Relaxed structures: GeSi4C5

In GeSi4C5, every Ge atom was replaced by Nb, Hf or Pb. Each began in the structure of GeSi4C5, and the atoms and the lattice relaxed within its symmetry.

HfSi4C5 (R3m), unstable to distortion according to a learned potential, relaxed in PBE (VASP):
{"group": "R3m", "cell": {"a": 3.171, "c": 39.748}, "sites": [["C", "3a", 0, 0, 0.0031], ["C", "3a", 0, 0, 0.1299], ["C", "3a", 0, 0, 0.4], ["C", "3a", 0, 0, 0.6067], ["C", "3a", 0, 0, 0.8593], ["Hf", "3a", 0, 0, 0.5507], ["Si", "3a", 0, 0, 0.0818], ["Si", "3a", 0, 0, 0.3518], ["Si", "3a", 0, 0, 0.812], ["Si", "3a", 0, 0, 0.9549]]}

PbSi4C5 (R3m), held on the lattice of GeSi4C5, relaxed in PBE (VASP):
{"group": "R3m", "cell": {"a": 3.126, "c": 38.373}, "sites": [["C", "3a", 0, 0, 0.1427], ["C", "3a", 0, 0, 0.3916], ["C", "3a", 0, 0, 0.6], ["C", "3a", 0, 0, 0.8706], ["C", "3a", 0, 0, 0.9964], ["Pb", "3a", 0, 0, 0.449], ["Si", "3a", 0, 0, 0.0443], ["Si", "3a", 0, 0, 0.1891], ["Si", "3a", 0, 0, 0.6479], ["Si", "3a", 0, 0, 0.9184]]}
